Computed properties of MgZnHg2S4 (Cm)

MgZnHg2S4 was modelled from MgCdHg2Te4 (Cm; itself made from CdZnSe2 by substitution) by replacing Te by S, then replacing Cd by Zn.

The DFT code relaxed the cell in PBEsol, with the DFT code's soft PAW datasets, plane waves to 420 eV, Gaussian smearing of 0.1 eV. A copy was also relaxed with the hybrid HSE06 and the machine-learned potential SevenNet-l3i5.

Computing times, on virtual CPUs of a shared Intel Xeon server
Method | k-points | One run
PBEsol | 10×10×6 | 5.3 min on 1 CPU
r2SCAN | 10×10×6 | 2 min on 2 CPUs
HSE06 | 10×10×6 | 3.1 min on 16 CPUs
HISS | 10×10×6 | 1.8 min on 16 CPUs
SevenNet-l3i5 | n/a | under 1 s on 1 CPU
One run is the wall time to compute the 8-atom cell from scratch, at fixed geometry with those k-points, plus any analysis of its bands, orbitals and charges, which differs between methods.

Spin-orbit coupling is left out of the properties listed below, though the crystal holds Hg. The formation energy's elemental references include the S8 molecule.

data_MgZnHg2S4
_symmetry_space_group_name_H-M 'Cm'
_symmetry_Int_Tables_number 8
_cell_length_a 13.315
_cell_length_b 4.016
_cell_length_c 6.988
_cell_angle_alpha 90
_cell_angle_beta 99.87
_cell_angle_gamma 90
loop_
_atom_site_label
_atom_site_fract_x
_atom_site_fract_y
_atom_site_fract_z
Mg1 0.9972 0 0.9981
Zn1 0.4982 0 0.5007
S1 0.6749 0 0.5568
S2 0.4429 0 0.8024
S3 0.183 0 0.0621
S4 0.9477 0 0.3272
Hg1 0.2501 0 0.7471
Hg2 0.756 0 0.2556

Property | Method and value
Band gap (eV) | PBEsol gives 0.56, HSE06 gives 1.57
Formation energy (eV/atom) | PBEsol gives −0.641, HSE06 gives −0.740, SevenNet-l3i5 gives −0.596
Volume per atom (Å³) | PBEsol gives 23.01, HSE06 gives 23.56, SevenNet-l3i5 gives 24.24
Bulk modulus (GPa) | SevenNet-l3i5 gives 52
Harmonic-mean electron mass (m_e) | HSE06 gives 0.147

In PBEsol the gap is direct; the valence edge is mainly S p; the conduction edge is mainly Hg s and S s. The hybrid HISS in a DFT program disagrees on the band gap, giving 2.04 eV.

At 0 K, PBEsol finds no imaginary vibration at the zone centre.